Tetragonal Cs2NbBr2I4 from first principles

The starting structure is a calculated one, made by putting other elements into a structure from the Materials Project or the Crystallography Open Database and relaxing it with the learned potential PET-OMat.

r2SCAN: meta-GGA DFT (our DFT code), gave the structure
HSE06: hybrid DFT (our DFT code), at the r2SCAN geometry
PBEsol: plane-wave DFT (our DFT code), relaxed for itself
SevenNet-0: machine-learned potential, relaxed for itself

Computing times, on virtual CPUs of a shared AMD EPYC server
Method | k-points | One run
r2SCAN (our DFT code) | 5×5×5 | 48 s on 1 CPU
r2SCAN (GPAW) | 5×5×5 | not given
PBEsol (our DFT code) | 5×5×5 | 42 s on 1 CPU
rSCAN (GPAW) | 5×5×5 | not given
HSE06 (our DFT code) | 5×5×5 | 37 s on 8 CPUs
SevenNet-0 | n/a | under 1 s on 1 CPU
PBEsol+DMFT (w2dynamics) | 6×6×6 | not given
One run is the wall time to compute the 9-atom cell from scratch, at fixed geometry with those k-points, plus any analysis of its bands, orbitals and charges, which differs between methods. DMFT's k-points and times are for primitive cells, which can have fewer atoms, and one run covers its bands and all the iterations of its loop.

The formation energy's elemental references include the Br2 molecule and the I2 molecule. HSE06 tends to make a metal's bands too wide and its moments too large, so a GGA is often nearer to measurement. The density of states is a broadened average over interpolated bands, and can be 20% or more from the value at the Fermi level itself. A review of the runs doubts the density of states and band gap from HSE06 (our DFT code), as a missing or small moment may come from starting with too little spin, or none.

{"space_group": "I4/mmm (No. 139)", "abc_angstrom": [8.227, 8.227, 11.088], "angles": [90, 90, 90], "sites": [["Br", "4e", 0, 0, 0.2302], ["Nb", "2a", 0, 0, 0], ["I", "8h", 0.2429, 0.2429, 0], ["Cs", "4d", 0, 0.5, 0.25]]}

Formation energy (eV/atom): r2SCAN gives −1.423, PBEsol gives −1.281, SevenNet-0 gives −1.275
Volume per atom (Å³): r2SCAN gives 41.70, PBEsol gives 38.58, SevenNet-0 gives 44.86
Density of states at E_F (states/eV per atom): r2SCAN gives 1.10, HSE06 gives 0.45, PBEsol gives 1.01
Highest phonon at Γ (cm⁻¹): PBEsol gives 232, SevenNet-0 gives 223

It has no band gap in r2SCAN, and the states at the Fermi level are mainly Nb d. It has none in HSE06 either. Dynamical mean-field theory (PBEsol+DMFT in w2dynamics; U = 3.1 eV and J = 0.48 eV on Nb d; a static U of 3 eV on Br p and 3 eV on I p) describes the paramagnet at 600 K. Such results depend on U and J, and some true Mott insulators stay metals. The paramagnet is a bad metal, in which d electrons of Nb scatter too strongly to form quasiparticles, so it has no mass enhancement. It has unscreened d moments of up to 1.0 μB.

At 0 K, PBEsol finds a vibration that is very soft or unstable.